Relaxed structures: Co3NiSi8

A uniaxial stress strained Co3NiSi8 along [100]. Positive strain is tensile. Indices refer to the conventional cell of the ordered crystal (Cmmm). On the cubic axes of the simpler crystal in which Co and Ni aren't told apart, [100] is of the type <110>. The atoms and the rest of the lattice relaxed, so that the only stress is the imposed one.

Co3NiSi8 (Cmmm), -1% uniaxial strain along [100], relaxed in PBE (VASP):
{"group": "Cmmm", "cell": {"a": 7.526, "b": 10.8, "c": 3.794}, "sites": [["Co", "2d", 0, 0, 0.5], ["Co", "4e", 0.25, 0.25, 0], ["Ni", "2c", 0, 0.5, 0.5], ["Si", "4i", 0, 0.1239, 0], ["Si", "4i", 0, 0.3727, 0], ["Si", "8q", 0.2465, 0.1268, 0.5]]}

Co3NiSi8 (Cmmm), +1% uniaxial strain along [100], relaxed in PBE (VASP):
{"group": "Cmmm", "cell": {"a": 7.678, "b": 10.677, "c": 3.788}, "sites": [["Co", "2d", 0, 0, 0.5], ["Co", "4e", 0.25, 0.25, 0], ["Ni", "2c", 0, 0.5, 0.5], ["Si", "4i", 0, 0.1255, 0], ["Si", "4i", 0, 0.3713, 0], ["Si", "8q", 0.2462, 0.1252, 0.5]]}

Co3NiSi8 (Cmmm), +2% uniaxial strain along [100], relaxed in PBE (VASP):
{"group": "Cmmm", "cell": {"a": 7.755, "b": 10.619, "c": 3.788}, "sites": [["Co", "2d", 0, 0, 0.5], ["Co", "4e", 0.25, 0.25, 0], ["Ni", "2c", 0, 0.5, 0.5], ["Si", "4i", 0, 0.1261, 0], ["Si", "4i", 0, 0.3708, 0], ["Si", "8q", 0.2461, 0.1245, 0.5]]}

Co3NiSi8 (Cmmm), +2% uniaxial strain along [100], other dimensions held, relaxed in PBE (VASP):
{"group": "Cmmm", "cell": {"a": 7.755, "b": 10.739, "c": 3.79}, "sites": [["Co", "2d", 0, 0, 0.5], ["Co", "4e", 0.25, 0.25, 0], ["Ni", "2c", 0, 0.5, 0.5], ["Si", "4i", 0, 0.1261, 0], ["Si", "4i", 0, 0.3706, 0], ["Si", "8q", 0.2461, 0.1246, 0.5]]}
